Cs4AuIBrCl (P2/m)

Cs4AuIBrCl was derived from Cs4AuBr2Cl (P2/m) by replacing 50% of the Br by I in an ordered pattern.

How was it computed?
Our DFT code relaxed the cell in r2SCAN, with our DFT code's soft PAW datasets, plane waves to 500 eV, Gaussian smearing of 0.02 eV. That geometry also served for PBEsol+SOC (VASP). A copy was also relaxed with PBEsol (our DFT code).

Computing times, on virtual CPUs of a shared AMD EPYC server
Method | k-points | One run
r2SCAN (our DFT code) | 3×5×3 | 71 s on 1 CPU
PBEsol (our DFT code) | 3×5×3 | 39 s on 1 CPU
PBEsol+SOC (VASP) | 3×5×3 | not given
rSCAN (Quantum ESPRESSO) | 3×5×3 | not given
mBEEF (VASP) | 3×5×3 | not given
HSE06 (Quantum ESPRESSO) | 2×3×2 | not given
DD-r2SCANH (VASP) | 2×3×2 | not given
One run is the wall time to compute the 8-atom cell from scratch, at fixed geometry with those k-points, plus any analysis of its bands, orbitals and charges, which differs between methods. One run of DD-r2SCANH (VASP) leaves out the run for its permittivity.

The formation energy's elemental references include the Br2 molecule and the I2 molecule.

Where are the atoms?
The crystal is monoclinic, P2/m (No. 10), with a = 8.983 Å, b = 5.181 Å, c = 9.022 Å, β = 109.3°. Its sites are Cl 1f (0, 1/2, 1/2); I 1e (1/2, 1/2, 0); Br 1g (1/2, 0, 1/2); Cs 2m (0.230, 0, 0.730), 2n (0.241, 1/2, 0.260); Au 1a (0, 0, 0).

What does the calculation predict?
Property | Method and value
Band gap (eV) | r2SCAN gives 3.68, PBEsol gives 3.33, PBEsol+SOC gives 3.27
Formation energy (eV/atom) | r2SCAN gives −1.636, PBEsol gives −1.431
Volume per atom (Å³) | r2SCAN gives 49.52, PBEsol gives 46.88
Bulk modulus (GPa) | PBEsol gives 12
Long-wavelength refractive index | r2SCAN gives 1.65, PBEsol gives 1.72
Shear modulus (GPa) | PBEsol gives 5

In r2SCAN the gap is indirect; the valence edge is mainly Au s. The hybrid DD-r2SCANH in the program VASP disagrees on the band gap, giving 5.30 eV.

What is known of its stability?
At 0 K, r2SCAN finds a vibration that is very soft or unstable.